Relaxed structures: ScCo6Ge6

Films of ScCo6Ge6 with (10-11) faces were cut to different thicknesses. Each has the bulk's composition, and bare surfaces. The in-plane lattice was held at the bulk's, and all atoms relaxed.

ScCo6Ge6 (P6/mmm), relaxed in r2SCAN:
{"group": "P6/mmm", "cell": {"a": 5.001, "c": 7.69}, "sites": [["Co", "6i", 0, 0.5, 0.2499], ["Ge", "2c", "1/3", "2/3", 0], ["Ge", "2d", "1/3", "2/3", 0.5], ["Ge", "2e", 0, 0, 0.3402], ["Sc", "1a", 0, 0, 0]]}

ScCo6Ge6 (P6/mmm), relaxed in PBEsol:
{"group": "P6/mmm", "cell": {"a": 4.976, "c": 7.685}, "sites": [["Co", "6i", 0, 0.5, 0.2495], ["Ge", "2c", "1/3", "2/3", 0], ["Ge", "2d", "1/3", "2/3", 0.5], ["Ge", "2e", 0, 0, 0.3396], ["Sc", "1a", 0, 0, 0]]}

The (10-11) surface of ScCo6Ge6 (P6/mmm), 3.8 Å film, relaxed in r2SCAN:
13
Lattice="5.0012 0 0 -2.5006 8.8259 0 0 0 15.5525" pbc="T T F"
Ge 2.501 3.724 5.586
Co 0 3.005 6.201
Ge 0 0.878 6.906
Co -1.267 4.692 7.296
Co 1.267 4.692 7.296
Ge 0 6.625 7.351
Sc 2.501 2.111 7.776
Ge 2.501 6.423 8.202
Co -1.233 8.356 8.257
Co 1.233 8.356 8.257
Ge 0 3.344 8.647
Co 0 1.217 9.352
Ge 2.501 0.498 9.966

The (10-11) surface of ScCo6Ge6 (P6/mmm), 3.8 Å film, relaxed in PBEsol:
13
Lattice="4.9756 0 0 -2.4878 8.8109 0 0 0 15.5525" pbc="T T F"
Ge 2.488 3.702 5.59
Co 0 3.005 6.212
Ge 0 0.876 6.892
Co -1.266 4.681 7.306
Co 1.266 4.681 7.306
Ge 0 6.612 7.341
Sc 2.488 2.107 7.776
Ge 2.488 6.413 8.211
Co -1.222 8.345 8.247
Co 1.222 8.345 8.247
Ge 0 3.339 8.66
Co 0 1.209 9.341
Ge 2.488 0.512 9.962

The (10-11) surface of ScCo6Ge6 (P6/mmm), 7.5 Å film, relaxed in r2SCAN:
26
Lattice="5.0012 0 0 -2.5006 8.8259 0 0 0 19.311" pbc="T T F"
Ge 0 1.253 6.44
Ge 2.501 4.484 6.602
Co 0 3.616 6.853
Ge 0 6.084 6.868
Co -1.129 8.298 7.051
Co 1.129 8.298 7.051
Sc 2.501 2.01 7.624
Ge 2.501 6.806 8.183
Co -1.226 4.813 8.715
Co 1.226 4.813 8.715
Co 0 0.371 8.848
Ge 0 2.778 9.018
Ge 0 8.691 9.181
Ge 0 6.467 10.13
Ge 2.501 3.555 10.293
Co 2.501 5.961 10.463
Co 1.275 1.52 10.596
Co 3.727 1.52 10.596
Ge 2.501 8.352 11.128
Sc 0 4.322 11.687
Co -1.129 6.861 12.26
Co 1.129 6.861 12.26
Ge 2.501 0.249 12.443
Co 2.501 2.717 12.458
Ge 0 1.848 12.709
Ge 2.501 5.08 12.871

The (10-11) surface of ScCo6Ge6 (P6/mmm), 7.5 Å film, relaxed in PBEsol:
26
Lattice="4.9756 0 0 -2.4878 8.8109 0 0 0 19.311" pbc="T T F"
Ge 0 1.283 6.45
Ge 2.488 4.476 6.605
Co 0 3.637 6.855
Ge 0 6.102 6.893
Co -1.13 8.293 7.056
Co 1.13 8.293 7.056
Sc 2.488 2.018 7.655
Ge 2.488 6.811 8.217
Co -1.223 4.809 8.72
Co 1.223 4.809 8.72
Co 0 0.388 8.835
Ge 0 2.781 9.015
Ge 0 8.679 9.182
Ge 0 6.454 10.129
Ge 2.488 3.541 10.296
Co 2.488 5.934 10.476
Co 1.265 1.513 10.591
Co 3.711 1.513 10.591
Ge 2.488 8.322 11.094
Sc 0 4.304 11.656
Co -1.13 6.84 12.255
Co 1.13 6.84 12.255
Ge 2.488 0.22 12.418
Co 2.488 2.685 12.456
Ge 0 1.846 12.706
Ge 2.488 5.039 12.861

The (10-11) surface of ScCo6Ge6 (P6/mmm), 11.3 Å film, relaxed in r2SCAN:
39
Lattice="5.0012 0 0 -2.5006 8.8259 0 0 0 23.0696" pbc="T T F"
Ge 0 1.24 6.39
Ge 2.501 4.47 6.628
Co 0 3.624 6.847
Ge 0 6.081 6.912
Co -1.134 8.272 7.028
Co 1.134 8.272 7.028
Sc 2.501 1.975 7.574
Ge 2.501 6.802 8.213
Co -1.226 4.822 8.731
Co 1.226 4.822 8.731
Co 0 0.414 8.759
Ge 0 2.769 8.987
Ge 0 8.687 9.142
Ge 0 6.507 10.241
Ge 2.501 3.498 10.268
Co 2.501 5.913 10.545
Co 1.251 1.497 10.598
Co 3.75 1.497 10.598
Ge 2.501 8.268 10.9
Sc 0 4.222 11.535
Ge 2.501 0.176 12.169
Co 2.501 2.53 12.525
Co -1.251 6.947 12.471
Co 1.251 6.947 12.471
Ge 0 1.937 12.829
Ge 2.501 4.945 12.801
Ge 2.501 8.582 13.928
Ge 0 5.675 14.083
Co 1.226 3.622 14.339
Co 3.775 3.622 14.339
Co 0 8.03 14.311
Ge 2.501 1.642 14.857
Sc 2.501 6.468 15.496
Co 1.134 0.171 16.042
Co 3.867 0.171 16.042
Ge 0 2.363 16.158
Co 0 4.82 16.222
Ge 2.501 3.974 16.442
Ge 0 7.204 16.679

The (10-11) surface of ScCo6Ge6 (P6/mmm), 11.3 Å film, relaxed in PBEsol:
39
Lattice="4.9756 0 0 -2.4878 8.8109 0 0 0 23.0696" pbc="T T F"
Ge 0 1.284 6.415
Ge 2.488 4.477 6.637
Co 0 3.654 6.857
Ge 0 6.109 6.934
Co -1.135 8.279 7.043
Co 1.135 8.279 7.043
Sc 2.488 2.003 7.626
Ge 2.488 6.814 8.249
Co -1.222 4.828 8.74
Co 1.222 4.828 8.74
Co 0 0.436 8.763
Ge 0 2.785 8.995
Ge 0 8.682 9.15
Ge 0 6.495 10.246
Ge 2.488 3.502 10.275
Co 1.243 1.501 10.598
Co 3.733 1.501 10.598
Co 2.488 5.905 10.556
Ge 2.488 8.256 10.902
Sc 0 4.215 11.535
Ge 2.488 0.173 12.168
Co 2.488 2.525 12.514
Co -1.243 6.928 12.472
Co 1.243 6.928 12.472
Ge 0 1.934 12.823
Ge 2.488 4.927 12.794
Ge 2.488 8.558 13.919
Ge 0 5.644 14.075
Co 1.222 3.601 14.329
Co 3.754 3.601 14.329
Co 0 7.994 14.307
Ge 2.488 1.615 14.821
Sc 2.488 6.427 15.443
Co 1.135 0.15 16.026
Co 3.84 0.15 16.026
Ge 0 2.321 16.135
Co 0 4.775 16.213
Ge 2.488 3.953 16.433
Ge 0 7.145 16.655
